Relaxed structures: Ti2CN

The amount of O in Ti2CN was varied, by putting it in place of one N atom in cells of 40 and 16 atoms. In each cell the atoms and the lattice relaxed.

O substituting for N in Ti2CN (P4/mmm), 10% O, relaxed in PBE (VASP):
{"group": "I4/m", "cell": {"a": 9.6, "c": 8.58}, "sites": [["C", "4d", 0, 0.5, 0.25], ["C", "16i", 0.0997, 0.8006, 0.2507], ["N", "2a", 0, 0, 0], ["N", "8h", 0.0996, 0.2987, 0.5], ["N", "8h", 0.1006, 0.2999, 0], ["O", "2b", 0, 0, 0.5], ["Ti", "4c", 0, 0.5, 0], ["Ti", "4e", 0, 0, 0.2408], ["Ti", "8h", 0.0989, 0.7958, 0], ["Ti", "8h", 0.1021, 0.7914, 0.5], ["Ti", "16i", 0.0995, 0.2991, 0.252]]}

O substituting for N in Ti2CN (P4/mmm), 25% O, relaxed in PBE (VASP):
{"group": "I4/mmm", "cell": {"a": 6.074, "c": 8.586}, "sites": [["C", "8f", 0.25, 0.25, 0.25], ["N", "2a", 0, 0, 0], ["N", "4c", 0, 0.5, 0], ["O", "2b", 0, 0, 0.5], ["Ti", "4d", 0, 0.5, 0.25], ["Ti", "4e", 0, 0, 0.2477], ["Ti", "8h", 0.2425, 0.2425, 0]]}

O substituting for N in Ti2CN (P4/mmm), 25% O, relaxed in LDA (CP2K):
{"group": "I4/mmm", "cell": {"a": 5.961, "c": 8.426}, "sites": [["C", "8f", 0.25, 0.25, 0.25], ["N", "2a", 0, 0, 0], ["N", "4c", 0, 0.5, 0], ["O", "2b", 0, 0, 0.5], ["Ti", "4d", 0, 0.5, 0.25], ["Ti", "4e", 0, 0, 0.2482], ["Ti", "8h", 0.2434, 0.2434, 0]]}
